Trigonal PdNi2Ge4 from first principles

The starting structure is a calculated one from the Alexandria database (agm002296478).

r2SCAN: meta-GGA DFT (VASP), gave the structure
PBEsol: plane-wave DFT (GPAW), relaxed for itself
PET-OMat-S: machine-learned potential, relaxed for itself
GAM: plane-wave DFT (VASP), relaxed for itself

Computing times, on virtual CPUs of a shared Intel Xeon server
Method | k-points | One run
r2SCAN (VASP) | 11×11×11 | not given
r2SCAN (GPAW) | 11×11×11 | 32 min on 8 CPUs
PBEsol (GPAW) | 11×11×11 | 7.4 min on 8 CPUs
GAM (VASP) | 11×11×11 | not given
PET-OMat-S | n/a | under 1 s on 1 CPU
One run is the wall time to compute the 7-atom cell from scratch, at fixed geometry with those k-points, plus any analysis of its bands, orbitals and charges, which differs between methods.

The properties listed below are for a state with no moment on Ni. GAM is a nonseparable gradient functional of the Minnesota family, made for molecules, including those with transition metals. The density of states is a broadened average over interpolated bands, and can be 20% or more from the value at the Fermi level itself.

Method | Formation energy (eV/atom) | Volume per atom (Å³) | Bulk modulus (GPa) | Density of states at E_F (states/eV per atom)
r2SCAN | −0.235 | 15.18 | n/a | 0.32
PBEsol | −0.329 | 15.05 | n/a | 0.34
PET-OMat-S | −0.269 | 15.63 | 122 | n/a
GAM | −0.156 | 15.93 | n/a | 0.35

It has no band gap in r2SCAN.

At 0 K, PET-OMat-S finds no imaginary vibration in a supercell of 28 atoms.

Trigonal, R-3m (No. 166, hexagonal axes), with a = 3.808 Å, c = 25.385 Å
Ni 6c (0, 0, 0.1013)
Ge 6c (0, 0, 0.1976), 6c (0, 0, 0.3894)
Pd 3a (0, 0, 0)